Tetragonal Ta6W4CuRh from first principles

Ta6W4CuRh was built from Ta3W2Ru (P4/mmm) by replacing Ru by Cu, then replacing 50% of the Cu by Rh in an ordered pattern.

Method
r2SCAN: meta-GGA DFT, gave the structure
HSE06: hybrid DFT, relaxed for itself
PBEsol: plane-wave DFT, relaxed for itself

Computing times, on virtual CPUs of a shared Intel Xeon server
Method | k-points | One run
r2SCAN | 7×7×7 | 3.1 min on 1 CPU
PBEsol | 7×7×7 | 1.7 min on 1 CPU
r2SCAN+D3(BJ)-ATM | 7×7×7 | 1.8 min on 1 CPU
HSE06 | 7×7×7 | 1.7 min on 16 CPUs
HISS | 7×7×7 | 2.3 min on 16 CPUs
One run is the wall time to compute the 12-atom cell from scratch, at fixed geometry with those k-points, plus any analysis of its bands, orbitals and charges, which differs between methods.

HSE06 tends to make a metal's bands too wide and its moments too large, so a GGA is often nearer to measurement. The density of states is a broadened average over interpolated bands, and can be 20% or more from the value at the Fermi level itself.

Structure
The crystal is tetragonal, I4/mmm (No. 139), with a = 4.572 Å, c = 18.883 Å. Its sites are Rh 2b (0, 0, 1/2); Cu 2a (0, 0, 0); Ta 4d (0, 1/2, 1/4), 8g (0, 1/2, 0.0825); W 4e (0, 0, 0.3355), 4e (0, 0, 0.1629).

Properties
Formation energy (eV/atom): r2SCAN gives −0.109, HSE06 gives −0.138, PBEsol gives −0.095
Volume per atom (Å³): r2SCAN gives 16.45, HSE06 gives 16.44, PBEsol gives 16.17
Bulk modulus (GPa): PBEsol gives 248
Density of states within 0.4 eV of E_F (states/eV per atom): r2SCAN gives 0.69, HSE06 gives 0.56, PBEsol gives 0.73
Shear modulus (GPa): PBEsol gives 78
Debye temperature from elasticity (K): PBEsol gives 283

It has no band gap in r2SCAN, and the states at the Fermi level are mainly Ta d and W d. It has none in HSE06 or HISS either.

Stability
At 0 K, r2SCAN finds a vibration that is very soft or unstable, though HSE06 finds no imaginary vibration at the zone centre. Its r2SCAN energy of mixing from Ta3W2Cu and Ta3W2Rh in the P4/mmm structure is +5 meV/atom.